Monoclinic RuIrGeSi from first principles

This crystal was modelled from RuPdGeSi (P21; itself made from CoSi by substitution) by replacing Pd by Ir.

We optimised the atoms and lattice with plane-wave r2SCAN in VASP, keeping the symmetry. For comparison we relaxed it with PBEsol (VASP) and the machine-learned potential PET-OMat-S.

Computing times, on virtual CPUs of a shared Intel Xeon server
Method | k-points | One run
r2SCAN (VASP) | 8×8×8 | 3.4 min on 4 CPUs
PBEsol (VASP) | 8×8×8 | 5.3 min on 1 CPU
r2SCAN+rVV10 (VASP) | 8×8×8 | 4.8 min on 2 CPUs
PET-OMat-S | n/a | under 1 s on 1 CPU
One run is the wall time to compute the 8-atom cell from scratch, at fixed geometry with those k-points, plus any analysis of its bands, orbitals and charges, which differs between methods.

The density of states is a broadened average over interpolated bands, and can be 20% or more from the value at the Fermi level itself.

data_RuIrGeSi
_symmetry_space_group_name_H-M 'P21'
_symmetry_Int_Tables_number 4
_cell_length_a 4.807
_cell_length_b 4.85
_cell_length_c 4.906
_cell_angle_alpha 90
_cell_angle_beta 91.31
_cell_angle_gamma 90
loop_
_atom_site_label
_atom_site_fract_x
_atom_site_fract_y
_atom_site_fract_z
Si1 0.0811 0.1674 0.3245
Ge1 0.406 0.3318 0.8376
Ru1 0.1297 0.6196 0.122
Ir1 0.6393 0.3812 0.3908

Property | Method and value
Formation energy (eV/atom) | r2SCAN gives −0.380, PBEsol gives −0.426, PET-OMat-S gives −0.394
Volume per atom (Å³) | r2SCAN gives 14.29, PBEsol gives 13.92, PET-OMat-S gives 14.46
Bulk modulus (GPa) | PET-OMat-S gives 146
Density of states at E_F (states/eV per atom) | r2SCAN gives 0.66, PBEsol gives 0.72

It has no band gap in r2SCAN, and the states at the Fermi level are mainly Ru d and Ir d. Local-orbital BLYP in the program SIESTA disagrees on the formation energy, giving −0.186 eV/atom.

At 0 K, PET-OMat-S finds no imaginary vibration in a supercell of 64 atoms.